Computed properties of SrCaFeGeO6 (P42/mmc)

This crystal was derived from SrCaFeSnO6 (F-43m) by replacing Sn by Ge, then rearranging the Fe and Ge atoms into a pattern of space group P42/mmc.

VASP relaxed the cell in PBEsol, with PBE PAW potentials (O, Ca_sv, Fe, Ge_d, Sr_sv), a 520 eV cutoff, Gaussian smearing of 0.1 eV. A copy was also relaxed with the machine-learned potential PET-OMat-S and r2SCAN (VASP).

Computing times, on virtual CPUs of a shared AMD EPYC server
Method | k-points | One run
PBEsol (VASP) | 6×6×4 | not given
r2SCAN (VASP) | 6×6×4 | not given
TM (VASP) | 6×6×4 | not given
HSE06 (VASP) | 4×4×3 | not given
PET-OMat-S | n/a | under 1 s on 1 CPU
PBEsol+DMFT (w2dynamics) | 6×6×6 | 15 min on 8 CPUs
One run is the wall time to compute the 20-atom cell from scratch, at fixed geometry with those k-points, plus any analysis of its bands, orbitals and charges, which differs between methods. DMFT's k-points and times are for primitive cells, which can have fewer atoms, and one run covers its bands and all the iterations of its loop.

A machine-learned potential finds that this structure, once disturbed, distorts and gains at least 17 meV per atom. Bulk SrCaFeGeO6 (P42/mmc order) was computed with parallel spins. At its relaxed geometry under PBEsol, one antiparallel start ends about 30 meV per magnetic atom higher, and no other order was tried.

{"space_group": "P42/mmc (No. 131)", "abc_angstrom": [5.356, 5.356, 7.555], "angles": [90, 90, 90], "sites": [["O", "8n", 0.2485, 0.2485, 0.25], ["O", "2b", 0.5, 0.5, 0], ["O", "2a", 0, 0, 0], ["Ca", "2d", 0.5, 0, 0], ["Fe", "2f", 0.5, 0.5, 0.25], ["Ge", "2e", 0, 0, 0.25], ["Sr", "2c", 0, 0.5, 0]]}

Formation energy (eV/atom): PBEsol gives −2.179, r2SCAN gives −2.350
Spin moment per atom (μB): PBEsol gives 0.38, r2SCAN gives 0.40
Volume per atom (Å³): PBEsol gives 10.84, PET-OMat-S gives 11.54, r2SCAN gives 10.95
Bulk modulus (GPa): PET-OMat-S gives 130

It has no band gap in PBEsol, and the states at the Fermi level are mainly Fe d and O p. Dynamical mean-field theory (PBEsol+DMFT in w2dynamics; U = 7.2 eV and J = 0.82 eV on Fe d; a static U of 8 eV on O p) describes the paramagnet at 600 K. Such results depend on U and J, and some true Mott insulators stay metals. The paramagnet is a bad metal, in which d electrons of Fe scatter too strongly to form quasiparticles, so it has no mass enhancement. It has unscreened d moments of up to 3.7 μB.

At 0 K, PET-OMat-S finds it unstable, with imaginary vibration at the zone centre (down to 147i cm⁻¹). In PBEsol another ordering, of space group P4/nmm, lies 20 meV/atom lower.